Relaxed structures: B6P5N

The amount of S in B6P5N was varied, by putting it in place of one P atom (site 3 of 3) in cells of 36 and 12 atoms. In each cell the atoms and the lattice relaxed.

B6P5N (Cm), relaxed in LDA (CP2K):
{"group": "Cm", "cell": {"a": 5.324, "b": 9.231, "c": 5.32, "beta": 109.24}, "sites": [["B", "2a", 0.1502, 0.5, 0.9518], ["B", "2a", 0.2131, 0, 0.5163], ["B", "4b", 0.1515, 0.3578, 0.511], ["B", "4b", 0.1668, 0.1689, 0.0055], ["N", "2a", 0.0425, 0.5, 0.6226], ["P", "2a", 0.0414, 0, 0.124], ["P", "4b", 0.04, 0.3398, 0.1233], ["P", "4b", 0.0431, 0.1683, 0.6278]]}

S substituting for P (site 3 of 3) in B6P5N (Cm), 6.67% S, relaxed in r2SCAN (VASP):
36
Lattice="2.1767 -6.6086 -0.0175 2.1767 -0.0175 -6.6086 8.7192 0.0042 0.0042" pbc="T T T"
B 10.873 -0.014 -6.576
B 4.244 -2.374 -6.464
B 11.008 -4.232 -6.429
P 5.442 -5.479 -5.567
P 9.805 -5.52 -5.5
N 3.281 -3.319 -5.516
P 7.629 -3.322 -5.519
P 9.795 -1.16 -5.472
P 5.442 -1.094 -5.512
B 4.244 -4.267 -4.571
B 2.309 -2.34 -4.537
B 6.512 -6.599 -4.428
B 8.699 -4.414 -4.396
B 6.655 -2.092 -4.289
B 8.609 -0.171 -4.253
P 9.795 -3.275 -3.357
P 7.627 -5.56 -3.295
P 3.258 -5.506 -3.314
P 5.442 -3.315 -3.291
P 3.271 -1.109 -3.306
N 7.643 -1.111 -3.308
B 8.609 -2.056 -2.368
B 6.652 -0.201 -2.398
B 10.873 -4.379 -2.211
B 4.335 -2.214 -2.187
B 4.487 -6.48 -2.086
B 6.436 -4.58 -2.06
N 5.467 -5.512 -1.118
S 9.806 -5.508 -1.114
P 3.265 -3.353 -1.067
P 7.628 -3.285 -1.108
P 1.081 -1.099 -1.094
P 5.451 -1.08 -1.148
B 6.436 -6.454 -0.186
B 4.494 -4.54 -0.145
B 6.522 -2.181 -0.003

S substituting for P (site 3 of 3) in B6P5N (Cm), 6.67% S, relaxed in PBEsol (VASP):
36
Lattice="2.1692 -6.588 -0.0156 2.1692 -0.0156 -6.588 8.687 0.0034 0.0034" pbc="T T T"
B 12.997 -6.598 -6.575
B 10.976 -4.218 -6.409
B 4.224 -2.372 -6.434
P 5.422 -5.455 -5.551
P 9.772 -5.507 -5.482
N 3.27 -3.307 -5.498
P 7.596 -3.311 -5.502
P 9.761 -1.158 -5.451
P 5.427 -1.089 -5.496
B 4.224 -4.244 -4.563
B 2.313 -2.344 -4.534
B 6.485 -6.576 -4.414
B 8.665 -4.401 -4.381
B 6.641 -2.072 -4.263
B 8.573 -0.179 -4.233
P 3.25 -5.488 -3.304
P 7.598 -5.542 -3.278
P 5.427 -3.305 -3.28
P 9.761 -3.26 -3.349
P 3.254 -1.106 -3.297
N 7.616 -1.107 -3.298
B 8.573 -2.042 -2.37
B 6.639 -0.197 -2.388
B 10.828 -4.369 -2.201
B 4.316 -2.207 -2.179
B 4.479 -6.45 -2.068
B 6.406 -4.572 -2.046
N 5.446 -5.494 -1.113
S 9.763 -5.494 -1.112
P 3.253 -3.345 -1.058
P 7.603 -3.276 -1.109
P 1.081 -1.097 -1.091
P 5.429 -1.072 -1.145
B 6.406 -6.428 -0.19
B 4.487 -4.535 -0.154
B 6.496 -2.174 -0.004

S substituting for P (site 3 of 3) in B6P5N (Cm), 6.67% S, relaxed in LDA (CP2K):
36
Lattice="2.1563 -6.5428 -0.0149 2.1563 -0.0149 -6.5428 8.6342 0.0031 0.0031" pbc="T T T"
B 12.92 -6.553 -6.53
B 10.909 -4.196 -6.372
B 4.2 -2.353 -6.393
P 5.39 -5.419 -5.511
N 3.25 -3.285 -5.461
P 7.552 -3.287 -5.463
P 5.393 -1.082 -5.457
P 9.711 -5.468 -5.444
P 9.702 -1.15 -5.415
B 4.2 -4.217 -4.529
B 2.297 -2.326 -4.502
B 6.447 -6.531 -4.382
B 8.613 -4.371 -4.351
B 6.599 -2.059 -4.235
B 8.522 -0.175 -4.207
P 7.552 -5.503 -3.256
P 3.23 -5.45 -3.28
P 5.393 -3.281 -3.258
P 9.702 -3.239 -3.326
P 3.235 -1.098 -3.274
N 7.569 -1.099 -3.275
B 8.522 -2.031 -2.351
B 6.598 -0.189 -2.365
B 10.763 -4.339 -2.186
B 4.291 -2.192 -2.165
B 4.45 -6.407 -2.055
B 6.368 -4.537 -2.035
N 5.412 -5.456 -1.105
S 9.707 -5.456 -1.104
P 3.234 -3.321 -1.052
P 7.555 -3.253 -1.101
P 1.074 -1.09 -1.083
P 5.396 -1.066 -1.137
B 6.368 -6.387 -0.185
B 4.457 -4.502 -0.15
B 6.457 -2.16 -0.004

S substituting for P (site 3 of 3) in B6P5N (Cm), 20% S, relaxed in r2SCAN (VASP):
12
Lattice="-4.269 2.31 2.31 4.2316 2.2745 2.2745 2.1158 4.4093 -2.1348" pbc="T T T"
P 1.001 3.244 -1.017
B 4.176 4.437 0.069
B 6.292 6.659 0.121
B -0.077 4.318 0.28
P 1.001 1.165 1.063
S 3.098 3.285 1.104
N -1.034 3.413 1.232
P 1.067 5.648 1.284
P 3.183 7.875 1.332
B -0.077 2.461 2.136
B -1.993 4.33 2.148
B 2.228 4.809 2.627

S substituting for P (site 3 of 3) in B6P5N (Cm), 20% S, relaxed in PBEsol (VASP):
12
Lattice="-4.2407 2.2977 2.2977 4.2125 2.2706 2.2706 2.1062 4.3955 -2.1249" pbc="T T T"
P 0.996 3.232 -1.009
B 4.15 4.423 0.079
B -0.072 4.297 0.286
P 0.996 1.164 1.058
S 3.066 3.291 1.118
N -1.016 3.4 1.226
P 1.068 5.628 1.278
P 3.175 7.847 1.33
B -0.072 2.46 2.123
B -1.968 4.305 2.131
B 4.15 2.252 2.25
B 2.243 4.784 2.611

S substituting for P (site 3 of 3) in B6P5N (Cm), 20% S, relaxed in LDA (CP2K):
12
Lattice="-4.22 2.2753 2.2753 4.1953 2.2515 2.2515 2.0976 4.366 -2.1144" pbc="T T T"
P 0.999 3.213 -1.006
B 4.138 4.394 0.076
B -0.074 4.265 0.273
P 0.999 1.154 1.052
S 3.059 3.277 1.117
N -1.014 3.367 1.207
P 1.061 5.582 1.259
P 3.159 7.785 1.307
B -0.074 2.433 2.104
B -1.959 4.271 2.111
B 4.138 2.236 2.234
B 2.233 4.732 2.571
